Relaxed structures: ZrSnSe4

One point defect at a time was put into ZrSnSe4: Se vacancy (site 1 of 4); Se vacancy (site 2 of 4). The perfect cell has 36 atoms. Its lattice was held, and the atoms relaxed.

ZrSnSe4 (P-3m1), relaxed in PBE+D3(BJ) (VASP):
{"group": "P-3m1", "cell": {"a": 3.789, "c": 24.158}, "sites": [["Se", "2d", "1/3", "2/3", 0.0589], ["Se", "2d", "1/3", "2/3", 0.3105], ["Se", "2d", "1/3", "2/3", 0.559], ["Se", "2d", "1/3", "2/3", 0.8077], ["Sn", "2c", 0, 0, 0.1257], ["Zr", "2c", 0, 0, 0.3758]]}

A neutral Se vacancy (site 1 of 4) in ZrSnSe4 (P-3m1), 36-atom cell, relaxed in PBE+D3(BJ) (VASP):
35
Lattice="-5.6833 -3.2813 0 0 6.5626 0 0 0 -24.1585" pbc="T T T"
Se -3.903 -2.113 -22.743
Se -2.016 1.155 -22.743
Se -0.132 4.451 -22.73
Sn -3.897 0.062 -21.128
Sn -0.114 0.068 -21.124
Sn -2.011 3.346 -21.124
Se -1.998 -1.034 -19.511
Se -3.895 2.248 -19.519
Se -0.105 2.249 -19.519
Se -5.654 1.077 -16.658
Se -1.866 1.077 -16.658
Se -3.76 4.358 -16.658
Zr -3.757 -0.019 -15.079
Zr -5.651 3.263 -15.08
Zr -1.862 3.262 -15.08
Se -5.651 -1.112 -13.505
Se -3.757 2.169 -13.505
Se -1.861 5.45 -13.505
Se -5.556 1.02 -10.654
Se -1.758 1.016 -10.652
Se -3.654 4.296 -10.652
Zr -3.647 -0.082 -9.083
Zr -5.545 3.201 -9.076
Zr -1.756 3.202 -9.076
Se -5.542 -1.165 -7.509
Se -3.656 2.1 -7.509
Se -1.762 5.392 -7.477
Se -1.563 1.29 -4.67
Se -3.793 3.99 -4.67
Sn -3.98 0.111 -3.564
Sn -5.682 -3.049 -2.801
Sn -2.095 3.164 -2.801
Se -2.121 -0.963 -1.701
Se -3.962 2.111 -1.329
Se -0.021 2.375 -1.329

A neutral Se vacancy (site 2 of 4) in ZrSnSe4 (P-3m1), 36-atom cell, spin-polarized, relaxed in PBE+D3(BJ) (VASP):
{"group": "P31m", "cell": {"a": 6.563, "c": 24.158}, "sites": [["Se", "1a", 0, 0, 0.0587], ["Se", "1a", 0, 0, 0.5591], ["Se", "1a", 0, 0, 0.8074], ["Se", "2b", "1/3", "2/3", 0.0591], ["Se", "2b", "1/3", "2/3", 0.3084], ["Se", "2b", "1/3", "2/3", 0.5583], ["Se", "2b", "1/3", "2/3", 0.8074], ["Se", "3c", 0, 0.2993, 0.4399], ["Se", "3c", 0, 0.3309, 0.1927], ["Se", "3c", 0, 0.3331, 0.6893], ["Se", "3c", 0, 0.3334, 0.9409], ["Sn", "3c", 0, 0.6666, 0.874], ["Sn", "3c", 0, 0.6671, 0.1255], ["Zr", "3c", 0, 0.6136, 0.3793], ["Zr", "3c", 0, 0.6658, 0.6243]]}
